Magnetic moments of Co10In3Ga2Si (Pm)

The starting structure is that of Ni10Ga3Al3 (Pm), with Ni replaced by Co, Al replaced by In, and the Ga on one of its sites replaced by Si.

VASP relaxed the atoms and the lattice in PBE, with PBE PAW potentials (Si, Co, Ga_d, In_d), a 520 eV cutoff, Gaussian smearing of 0.1 eV and 5×7×3 k-points along the computed cell's own vectors. The spins are collinear and spin–orbit coupling is left out, so no moment has an orbital part. An atom's moment is the part within a sphere round it, so the atoms' moments needn't add up to the cell's. In a test, such moments on V to Ni lay typically 0.2 to 0.4 μB from measured ordered moments.

Computing times, on virtual CPUs of a shared server
Method | k-points | Work | Runs | Total CPU time
PBE (VASP) | 5×7×3 | 1 cell of 16 atoms, relaxed | 5 | 5.8 h
A total includes any relaxation, mostly from another method's geometry, and further runs for band edges, spin states, other properties or references, whose cells and meshes can differ.

The PBE formation energy is against the pure elements, each relaxed by the same method, and has no fitted corrections. In a test on known compounds, such values lay typically 0.05 eV per atom from measured enthalpies, and over 0.18 in one case of ten.

The crystal is monoclinic (Pm). Its 16-atom cell in POSCAR format:
Co10In3Ga2Si
1.0
5.1187 0 -0.4478
0 4.0959 0
-1.985 0 10.0484
Si Co Ga In
1 10 2 3
Direct
0.973 0 0.9921
0.7982 0.5 0.4044
0.762 0.5 0.8804
0.1816 0.5 0.0991
0.2561 0.5 0.6168
0.0114 0 0.2301
0.968 0 0.7528
0.488 0 0.9972
0.5405 0 0.5133
0.5177 0 0.2611
0.4895 0 0.7438
0.7445 0.5 0.6372
0.0264 0 0.5055
0.2832 0.5 0.3635
0.2577 0.5 0.8617
0.7023 0.5 0.141

Spin moments in μB, in the same order of atoms:
PBE: −0.02 0.68 0.54 0.37 0.90 0.99 0.86 0.86 1.03 1.56 1.70 −0.05 −0.04 −0.05 −0.05 −0.05

Net spin moment of the 16-atom cell: PBE gives 8.92 μB
Formation energy: PBE gives 0.032 eV/atom
Volume: PBE gives 12.94 Å³ per atom

In PBE the state given has parallel spins, and no gap or one of under 0.1 eV. Its spins started with sizes of 2.5 μB on Co. The crystal was first relaxed from a start with parallel spins, and two other patterns of signs were then tried at that geometry. Both ended with much the same moments as the first. An order that wasn't tried may lie lower. The relaxation kept the symmetry of the atoms and their starting spins. Any distortions of under 0.02 Å were then averaged out.

As the formation energy is positive, the crystal is unstable against its elements in this method.